Relaxed structures: Hf3ZrS2Se6

Sheets with different numbers of (100) layers were taken from layered Hf3ZrS2Se6, stacked as in the bulk. Indices refer to the conventional cell of the ordered crystal (Pm). Each sheet stands free in vacuum, and its atoms and in-plane lattice relaxed.

Hf3ZrS2Se6 (Pm), relaxed in rVV10 (our DFT code):
{"group": "Pm", "cell": {"a": 6.136, "b": 3.773, "c": 13.044, "beta": 90.22}, "sites": [["Hf", "1a", 0.9974, 0, 0.4972], ["Hf", "1b", 0.0001, 0.5, 0.7493], ["Hf", "1b", 0.9995, 0.5, 0.2502], ["S", "1b", 0.2303, 0.5, 0.0861], ["S", "1b", 0.7713, 0.5, 0.4161], ["Se", "1a", 0.2603, 0, 0.834], ["Se", "1a", 0.2635, 0, 0.3321], ["Se", "1a", 0.7351, 0, 0.1695], ["Se", "1a", 0.7406, 0, 0.6645], ["Se", "1b", 0.26, 0.5, 0.583], ["Se", "1b", 0.7387, 0.5, 0.9156], ["Zr", "1a", 0.0033, 0, 0.0023]]}

Hf3ZrS2Se6 (Pm), relaxed in r2SCAN+D3(BJ) (our DFT code):
{"group": "Pm", "cell": {"a": 6.146, "b": 3.733, "c": 12.908, "beta": 90.2}, "sites": [["Hf", "1a", 0.9989, 0, 0.4975], ["Hf", "1b", 0.0002, 0.5, 0.7493], ["Hf", "1b", 0.9994, 0.5, 0.2505], ["S", "1b", 0.2265, 0.5, 0.0862], ["S", "1b", 0.7752, 0.5, 0.4163], ["Se", "1a", 0.2547, 0, 0.8338], ["Se", "1a", 0.258, 0, 0.332], ["Se", "1a", 0.7405, 0, 0.1698], ["Se", "1a", 0.7464, 0, 0.6643], ["Se", "1b", 0.2552, 0.5, 0.583], ["Se", "1b", 0.7433, 0.5, 0.9151], ["Zr", "1a", 0.0017, 0, 0.0023]]}

A sheet of Hf3ZrS2Se6 (Pm), 1 layer, relaxed in HSE06+D3 (VASP):
12
Lattice="3.7228 0 0 0 12.8831 0 0 0 16.242" pbc="T T F"
Se 1.861 1.117 6.506
Se 0 10.661 6.509
Se 0 4.342 6.585
S 1.861 7.493 6.792
Hf 1.861 3.231 8.131
Hf 1.861 9.655 8.12
Zr 0 12.855 8.075
Hf 0 6.473 8.176
S 1.861 11.799 9.466
Se 0 2.121 9.677
Se 1.861 5.354 9.737
Se 0 8.639 9.73

A sheet of Hf3ZrS2Se6 (Pm), 1 layer, relaxed in rVV10 (our DFT code):
12
Lattice="3.7792 0 0 0 13.0475 0 0 0 16.242" pbc="T T F"
Se 1.89 1.126 6.479
Se 0 10.8 6.48
Se 0 4.394 6.555
S 1.89 7.589 6.777
Hf 1.89 3.27 8.129
Hf 1.89 9.782 8.12
Zr 0 13.02 8.081
Hf 0 6.557 8.172
S 1.89 11.953 9.48
Se 0 2.146 9.705
Se 1.89 5.421 9.766
Se 0 8.75 9.76

A sheet of Hf3ZrS2Se6 (Pm), 1 layer, relaxed in r2SCAN+D3(BJ) (our DFT code):
12
Lattice="3.7429 0 0 0 12.93 0 0 0 16.242" pbc="T T F"
Se 1.871 1.12 6.508
Se 0 10.7 6.51
Se 0 4.356 6.586
S 1.871 7.52 6.792
Hf 1.871 3.243 8.13
Hf 1.871 9.691 8.12
Zr 0 12.902 8.076
Hf 0 6.496 8.175
S 1.871 11.842 9.466
Se 0 2.129 9.676
Se 1.871 5.374 9.736
Se 0 8.671 9.729

A sheet of Hf3ZrS2Se6 (Pm), 2 layers, relaxed in HSE06+D3 (VASP):
24
Lattice="3.7183 0 0 0 12.8706 0 0 0 22.3785" pbc="T T F"
Se 1.859 1.098 6.444
Se 0 4.331 6.491
Se 0 10.654 6.452
S 1.859 7.496 6.704
Hf 1.859 3.227 8.043
Zr 0 12.84 8.026
Hf 0 6.463 8.077
Hf 1.859 9.642 8.06
S 1.859 11.78 9.417
Se 0 2.134 9.599
Se 1.859 5.351 9.64
Se 0 8.609 9.655
Se 1.859 1.134 12.739
Se 0 10.694 12.721
Se 0 4.347 12.798
S 1.859 7.516 12.979
Hf 1.859 9.671 14.318
Zr 0 12.869 14.311
Hf 1.859 3.253 14.351
Hf 0 6.492 14.363
S 1.859 11.799 15.692
Se 0 2.15 15.906
Se 1.859 5.388 15.935
Se 0 8.65 15.924

A sheet of Hf3ZrS2Se6 (Pm), 2 layers, relaxed in rVV10 (our DFT code):
24
Lattice="3.7775 0 0 0 13.044 0 0 0 22.3785" pbc="T T F"
Se 1.889 1.098 6.49
Se 0 4.385 6.514
Se 0 10.801 6.502
S 1.889 7.604 6.748
Hf 1.889 3.268 8.097
Hf 0 6.55 8.123
Hf 1.889 9.776 8.138
Zr 0 13.012 8.111
S 1.889 11.941 9.518
Se 0 2.168 9.691
Se 1.889 5.424 9.723
Se 0 8.714 9.755
Se 0 10.853 12.622
Se 1.889 1.141 12.657
Se 0 4.395 12.704
S 1.889 7.619 12.878
Hf 1.889 9.807 14.241
Zr 0 0 14.267
Hf 1.889 3.294 14.293
Hf 0 6.583 14.28
S 1.889 11.954 15.646
Se 0 2.179 15.88
Se 1.889 5.468 15.891
Se 0 8.767 15.876

A sheet of Hf3ZrS2Se6 (Pm), 2 layers, relaxed in r2SCAN+D3(BJ) (our DFT code):
24
Lattice="3.7389 0 0 0 12.9186 0 0 0 22.3785" pbc="T T F"
Se 1.869 1.094 6.512
Se 0 4.345 6.543
Se 0 10.696 6.521
S 1.869 7.529 6.758
Hf 1.869 3.239 8.096
Hf 0 6.487 8.126
Hf 1.869 9.679 8.126
Zr 0 12.888 8.099
S 1.869 11.822 9.491
Se 0 2.149 9.656
Se 1.869 5.374 9.69
Se 0 8.634 9.715
Se 1.869 1.135 12.687
Se 0 4.357 12.741
Se 0 10.742 12.66
S 1.869 7.545 12.907
Hf 1.869 3.263 14.296
Hf 0 6.517 14.294
Hf 1.869 9.708 14.251
Zr 0 12.917 14.26
S 1.869 11.839 15.635
Se 0 2.159 15.851
Se 1.869 5.414 15.87
Se 0 8.682 15.857
